Crystal record: Ta2VSiC4 (P3m1)

Ta2VSiC4 was derived from W2TiSiC4 (P3m1; itself made from SiC by substitution) by replacing W by Ta, then replacing Ti by V.

Method
The geometry is from r2SCAN (our DFT code, 500 eV cutoff) under symmetry constraints. Values from the hybrid HSE06 (our DFT code) and PBEsol (our DFT code) follow a separate relaxation.

Computing times, on virtual CPUs of a shared AMD EPYC server
Method | k-points | One run
r2SCAN (our DFT code) | 13×13×4 | 67 s on 1 CPU
PBEsol (our DFT code) | 13×13×4 | 38 s on 1 CPU
r2SCAN+rVV10 (VASP) | 13×13×4 | not given
TM (VASP) | 13×13×4 | not given
HSE06 (our DFT code) | 11×11×3 | 58 s on 4 CPUs
PBEsol+DMFT (w2dynamics) | 16×16×4 | not given
One run is the wall time to compute the 8-atom cell from scratch, at fixed geometry with those k-points, plus any analysis of its bands, orbitals and charges, which differs between methods. DMFT's k-points and times are for primitive cells, which can have fewer atoms, and one run covers its bands and all the iterations of its loop.

The formation energy's elemental references include diamond-cubic C. HSE06 tends to make a metal's bands too wide and its moments too large, so a GGA is often nearer to measurement. The density of states is a broadened average over interpolated bands, and can be 20% or more from the value at the Fermi level itself.

Structure
data_Ta2VSiC4
_symmetry_space_group_name_H-M 'P3m1'
_symmetry_Int_Tables_number 156
_cell_length_a 3.244
_cell_length_b 3.244
_cell_length_c 10.883
_cell_angle_alpha 90
_cell_angle_beta 90
_cell_angle_gamma 120
loop_
_atom_site_label
_atom_site_fract_x
_atom_site_fract_y
_atom_site_fract_z
C1 0.6667 0.3333 0.732
C2 0.3333 0.6667 0.2718
C3 0 0 0.4939
C4 0 0 0.0056
Si1 0.3333 0.6667 0.4479
V1 0 0 0.6827
Ta1 0.6667 0.3333 0.9243
Ta2 0 0 0.1938

Properties
Formation energy (eV/atom): r2SCAN gives −0.089, HSE06 gives −0.021, PBEsol gives 0.051
Volume per atom (Å³): r2SCAN gives 12.40, HSE06 gives 12.28, PBEsol gives 12.24
Bulk modulus (GPa): r2SCAN gives 216, PBEsol gives 216
Density of states at E_F (states/eV per atom): r2SCAN gives 0.29, HSE06 gives 0.16, PBEsol gives 0.38
Shear modulus (GPa): r2SCAN gives 91, PBEsol gives 79
Debye temperature from elasticity (K): r2SCAN gives 480, PBEsol gives 448

It has no band gap in r2SCAN, and the states at the Fermi level are mainly Ta d and V d. It has none in HSE06 either. Dynamical mean-field theory (PBEsol+DMFT in w2dynamics; U = 4.9 eV and J = 0.64 eV on V d) describes the paramagnet at 600 K. Such results depend on U and J. The paramagnet is a Fermi liquid. It has a mass enhancement of 1.1 and no large unscreened d moment.

Stability
At 0 K, PBEsol finds no imaginary vibration at the zone centre.